ZrPdTe2S2 (P2/m)

ZrPdTe2S2 was modelled from PtPdTe2S2 (P2/m; itself made from PdTe2 by substitution) by replacing Pt by Zr.

We optimised the atoms and lattice with plane-wave r2SCAN in VASP, keeping the symmetry. For comparison we relaxed it with PBEsol (GPAW) and the machine-learned potential PET-OMat-S.

Computing times, on virtual CPUs of a shared Intel Xeon server
Method | k-points | One run
r2SCAN (VASP) | 8×11×6 | not given
r2SCAN (GPAW) | 8×11×6 | 9.3 min on 8 CPUs
PBEsol (GPAW) | 8×11×6 | 3.5 min on 6 CPUs
LAK (VASP) | 8×11×6 | not given
HSE06 (VASP) | 4×6×4 | not given
PET-OMat-S | n/a | under 1 s on 1 CPU
One run is the wall time to compute the 6-atom cell from scratch, at fixed geometry with those k-points, plus any analysis of its bands, orbitals and charges, which differs between methods.

The cell's proportions changed by 32% as it relaxed. A machine-learned potential finds that this structure, once disturbed, distorts and gains at least 13 meV per atom. The formation energy's elemental references include the S8 molecule. The density of states is a broadened average over interpolated bands, and can be 20% or more from the value at the Fermi level itself.

The crystal is monoclinic (P2/m). Its primitive cell in JSON:
{"lattice_angstrom": [[6.1381, 0.0, -0.0354], [0.0, 3.7318, 0.0], [-0.1444, 0.0, 6.3405]], "species": ["S", "S", "Pd", "Te", "Te", "Zr"], "fractional": [[0.8043, 0.0, 0.3481], [0.1957, 0.0, 0.6519], [0.0, 0.5, 0.5], [0.3317, 0.5, 0.1661], [0.6683, 0.5, 0.8339], [0.0, 0.0, 0.0]]}

Property | r2SCAN | PBEsol | PET-OMat-S
Formation energy (eV/atom) | −0.725 | −0.658 | −0.604
Volume per atom (Å³) | 24.20 | 22.05 | 24.23
Bulk modulus (GPa) | n/a | n/a | 34
Density of states at E_F (states/eV per atom) | 0.24 | 0.29 | n/a

It has no band gap in r2SCAN, and the states at the Fermi level are mainly Te p, Zr d and Pd d.

At 0 K, PET-OMat-S finds it unstable, with imaginary vibration at the zone centre (down to 69i cm⁻¹).